Relaxed structures: K2FeRuO6

A uniaxial stress strained K2FeRuO6 along [0001]. Positive strain is tensile. The atoms and the rest of the lattice relaxed, so that the only stress is the imposed one.

K2FeRuO6 (R3m), -0.5% uniaxial strain along [0001], spin-polarized, relaxed in r2SCAN (VASP):
{"group": "R3m", "cell": {"a": 5.224, "c": 17.151}, "sites": [["Fe", "3a", 0, 0, 0.3338], ["K", "3a", 0, 0, 0.1261], ["K", "3a", 0, 0, 0.8739], ["O", "9b", 0.0031, 0.5016, 0.067], ["O", "9b", 0.0067, 0.5033, 0.9331], ["Ru", "3a", 0, 0, 0.666]]}

K2FeRuO6 (R3m), -0.5% uniaxial strain along [0001], spin-polarized, relaxed in PBEsol (VASP):
{"group": "R3m", "cell": {"a": 5.199, "c": 17.065}, "sites": [["Fe", "3a", 0, 0, 0.6661], ["K", "3a", 0, 0, 0.1248], ["K", "3a", 0, 0, 0.8753], ["O", "9b", 0.1688, 0.3377, 0.2663], ["O", "9b", 0.1706, 0.3412, 0.4003], ["Ru", "3a", 0, 0, 0.334]]}

K2FeRuO6 (R3m), -1% uniaxial strain along [0001], spin-polarized, relaxed in r2SCAN (VASP):
{"group": "R3m", "cell": {"a": 5.226, "c": 17.065}, "sites": [["Fe", "3a", 0, 0, 0.6661], ["K", "3a", 0, 0, 0.1261], ["K", "3a", 0, 0, 0.8741], ["O", "9b", 0.1682, 0.3364, 0.266], ["O", "9b", 0.17, 0.3399, 0.4006], ["Ru", "3a", 0, 0, 0.334]]}

K2FeRuO6 (R3m), -1% uniaxial strain along [0001], spin-polarized, relaxed in PBEsol (VASP):
{"group": "R3m", "cell": {"a": 5.202, "c": 16.979}, "sites": [["Fe", "3a", 0, 0, 0.3339], ["K", "3a", 0, 0, 0.1247], ["K", "3a", 0, 0, 0.8752], ["O", "9b", 0.0044, 0.5022, 0.0674], ["O", "9b", 0.0078, 0.5039, 0.9327], ["Ru", "3a", 0, 0, 0.666]]}

K2FeRuO6 (R3m), -1.5% uniaxial strain along [0001], spin-polarized, relaxed in r2SCAN (VASP):
{"group": "R3m", "cell": {"a": 5.229, "c": 16.979}, "sites": [["Fe", "3a", 0, 0, 0.3339], ["K", "3a", 0, 0, 0.1258], ["K", "3a", 0, 0, 0.874], ["O", "9b", 0.0031, 0.5016, 0.0676], ["O", "9b", 0.0066, 0.5033, 0.9325], ["Ru", "3a", 0, 0, 0.666]]}

K2FeRuO6 (R3m), -1.5% uniaxial strain along [0001], spin-polarized, relaxed in PBEsol (VASP):
{"group": "R3m", "cell": {"a": 5.204, "c": 16.893}, "sites": [["Fe", "3a", 0, 0, 0.666], ["K", "3a", 0, 0, 0.1247], ["K", "3a", 0, 0, 0.8754], ["O", "9b", 0.1689, 0.3377, 0.2657], ["O", "9b", 0.1706, 0.3412, 0.4009], ["Ru", "3a", 0, 0, 0.334]]}

K2FeRuO6 (R3m), -1.5% uniaxial strain along [0001], other dimensions held, spin-polarized, relaxed in r2SCAN (VASP):
{"group": "R3m", "cell": {"a": 5.222, "c": 16.979}, "sites": [["Fe", "3a", 0, 0, 0.6661], ["K", "3a", 0, 0, 0.126], ["K", "3a", 0, 0, 0.8741], ["O", "9b", 0.1683, 0.3366, 0.2657], ["O", "9b", 0.17, 0.34, 0.4009], ["Ru", "3a", 0, 0, 0.334]]}

K2FeRuO6 (R3m), -1.5% uniaxial strain along [0001], other dimensions held, spin-polarized, relaxed in PBEsol (VASP):
{"group": "R3m", "cell": {"a": 5.198, "c": 16.893}, "sites": [["Fe", "3a", 0, 0, 0.334], ["K", "3a", 0, 0, 0.1246], ["K", "3a", 0, 0, 0.8752], ["O", "9b", 0.0045, 0.5022, 0.0677], ["O", "9b", 0.0079, 0.5039, 0.9324], ["Ru", "3a", 0, 0, 0.666]]}
